Relaxed structures: MgCdSSe

In MgCdSSe, every Mg atom was replaced by Be or Zn. Each began in the structure of MgCdSSe, and the atoms and the lattice relaxed within its symmetry.

BeCdSSe (R3m), relaxed in PBEsol (VASP):
{"group": "R3m", "cell": {"a": 3.857, "c": 19.253}, "sites": [["Be", "3a", 0, 0, 0.4962], ["Cd", "3a", 0, 0, 0.9995], ["S", "3a", 0, 0, 0.3896], ["Se", "3a", 0, 0, 0.8647]]}

ZnCdSSe (R3m), relaxed in LDA (GPAW):
{"group": "R3m", "cell": {"a": 3.995, "c": 19.622}, "sites": [["Cd", "3a", 0, 0, 0.9981], ["S", "3a", 0, 0, 0.6191], ["Se", "3a", 0, 0, 0.13], ["Zn", "3a", 0, 0, 0.5028]]}
